Relaxed structures: NbMo4CuAl2

In NbMo4CuAl2, a fraction x of the Cu atoms was replaced by Pt. Every composition used one cell of 16 atoms with 2 of these sites, and the atoms and the lattice relaxed.

NbMo4CuAl2 (Pm), relaxed in r2SCAN:
{"group": "Pm", "cell": {"a": 4.892, "b": 4.919, "c": 5.072, "beta": 90.27}, "sites": [["Al", "1a", 0.0091, 0, 0.0175], ["Al", "1b", 0.4942, 0.5, 0.4873], ["Cu", "1a", 0.5076, 0, 0.2439], ["Mo", "1a", 0.5002, 0, 0.7432], ["Mo", "1b", 0.2475, 0.5, 0.9882], ["Mo", "2c", 0.9987, 0.2456, 0.5156], ["Nb", "1b", 0.744, 0.5, 0.9887]]}

NbMo4CuAl2 (Pm), relaxed in PBEsol:
{"group": "Pm", "cell": {"a": 4.867, "b": 4.895, "c": 5.039, "beta": 90.34}, "sites": [["Al", "1a", 0.0089, 0, 0.0171], ["Al", "1b", 0.494, 0.5, 0.4876], ["Cu", "1a", 0.509, 0, 0.244], ["Mo", "1a", 0.4998, 0, 0.7434], ["Mo", "1b", 0.2475, 0.5, 0.9878], ["Mo", "2c", 0.9983, 0.2459, 0.5153], ["Nb", "1b", 0.7442, 0.5, 0.9894]]}

NbMo4CuAl2 (Pm), relaxed in r2SCAN+D3(BJ):
{"group": "Pm", "cell": {"a": 4.866, "b": 4.896, "c": 5.045, "beta": 90.28}, "sites": [["Al", "1a", 0.0089, 0, 0.0175], ["Al", "1b", 0.4943, 0.5, 0.4875], ["Cu", "1a", 0.5074, 0, 0.2439], ["Mo", "1a", 0.5002, 0, 0.7431], ["Mo", "1b", 0.2475, 0.5, 0.9886], ["Mo", "2c", 0.9987, 0.2456, 0.515], ["Nb", "1b", 0.7442, 0.5, 0.9895]]}

Nb2Mo8CuPtAl4 (Cm), relaxed in PBEsol:
{"group": "Cm", "cell": {"a": 9.737, "b": 9.797, "c": 7.009, "beta": 133.66}, "sites": [["Al", "2a", 0.0034, 0, 0.0178], ["Al", "2a", 0.0046, 0.5, 0.015], ["Al", "4b", 0.4974, 0.2503, 0.489], ["Cu", "2a", 0.3638, 0.5, 0.2429], ["Mo", "2a", 0.1176, 0, 0.733], ["Mo", "2a", 0.1269, 0.5, 0.7513], ["Mo", "4b", 0.2569, 0.1231, 0.5156], ["Mo", "4b", 0.2605, 0.3766, 0.5154], ["Mo", "4b", 0.371, 0.2515, 0.9886], ["Nb", "4b", 0.1225, 0.2508, 0.9899], ["Pt", "2a", 0.3671, 0, 0.2432]]}

Nb2Mo8CuPtAl4 (Cm), relaxed in r2SCAN+D3(BJ):
{"group": "Cm", "cell": {"a": 9.734, "b": 9.804, "c": 7.018, "beta": 133.67}, "sites": [["Al", "2a", 0.0041, 0, 0.0181], ["Al", "2a", 0.0047, 0.5, 0.0157], ["Al", "4b", 0.497, 0.2498, 0.4889], ["Cu", "2a", 0.3653, 0.5, 0.2427], ["Mo", "2a", 0.1171, 0, 0.7321], ["Mo", "2a", 0.1271, 0.5, 0.7515], ["Mo", "4b", 0.2562, 0.1229, 0.5155], ["Mo", "4b", 0.2605, 0.3768, 0.5153], ["Mo", "4b", 0.3713, 0.2519, 0.9894], ["Nb", "4b", 0.1223, 0.2511, 0.9895], ["Pt", "2a", 0.3671, 0, 0.2427]]}

NbMo4PtAl2 (Pm), relaxed in PBEsol:
{"group": "Pm", "cell": {"a": 4.867, "b": 4.914, "c": 5.109, "beta": 90.2}, "sites": [["Al", "1a", 0.0088, 0, 0.0156], ["Al", "1b", 0.4945, 0.5, 0.4916], ["Mo", "1a", 0.4966, 0, 0.7401], ["Mo", "1b", 0.2448, 0.5, 0.9899], ["Mo", "2c", 0.9984, 0.2475, 0.5158], ["Nb", "1b", 0.7454, 0.5, 0.991], ["Pt", "1a", 0.5132, 0, 0.2403]]}

NbMo4PtAl2 (Pm), relaxed in r2SCAN+D3(BJ):
{"group": "Pm", "cell": {"a": 4.866, "b": 4.922, "c": 5.111, "beta": 90.09}, "sites": [["Al", "1a", 0.0086, 0, 0.0171], ["Al", "1b", 0.495, 0.5, 0.4914], ["Mo", "1a", 0.4969, 0, 0.739], ["Mo", "1b", 0.2446, 0.5, 0.991], ["Mo", "2c", 0.999, 0.2475, 0.5163], ["Nb", "1b", 0.7451, 0.5, 0.9901], ["Pt", "1a", 0.5118, 0, 0.2388]]}
